Crystal record: CuGaS2 (P3m1)

CuGaS2 was built from CuGaO2 (P3m1; itself made from ZnO by substitution) by replacing O by S.

Method
We optimised the atoms and lattice with plane-wave PBEsol in VASP, keeping the symmetry. For comparison we relaxed it with the machine-learned potential SevenNet-l3i5 and PBE (our DFT code).

Computing times, on virtual CPUs of a shared Intel Xeon (Granite Rapids) server
Method | k-points | One run
PBEsol (VASP) | 10×10×5 | not given
PBE (our DFT code) | 10×10×5 | 11 s on 1 CPU
r2SCAN (our DFT code) | 10×10×5 | 30 s on 1 CPU
HSEsol (our DFT code) | 6×6×3 | 94 s on 1 CPU
SevenNet-l3i5 | n/a | under 1 s on 1 CPU
One run is the wall time to compute the 4-atom cell from scratch, at fixed geometry with those k-points, plus any analysis of its bands, orbitals and charges, which differs between methods.

The density of states is a broadened average over interpolated bands, and can be 20% or more from the value at the Fermi level itself. The formation energy's elemental references include the S8 molecule.

Structure
The crystal is trigonal (P3m1). Its primitive cell in JSON:
{"lattice_angstrom": [[3.7326, 0.0, 0.0], [-1.8663, 3.2325, 0.0], [0.0, 0.0, 6.137]], "species": ["S", "S", "Cu", "Ga"], "fractional": [[0.0, 0.0, 0.8855], [0.6667, 0.3333, 0.3601], [0.6667, 0.3333, 0.988], [0.0, 0.0, 0.527]]}

Stability
At 0 K, SevenNet-l3i5 finds no imaginary vibration in a supercell of 32 atoms.

Properties
Property | PBEsol | SevenNet-l3i5 | PBE
Formation energy (eV/atom) | −0.517 | −0.503 | −0.492
Volume per atom (Å³) | 18.51 | 19.29 | 19.47
Bulk modulus (GPa) | n/a | 69 | n/a
Density of states at E_F (states/eV per atom) | 0.10 | n/a | 0.13

It has no band gap in PBEsol, and the states at the Fermi level are mainly Cu d and S p.

Experiment
A sample of this composition has been made, with a cell that fits I-42d (Romero et al., 2011).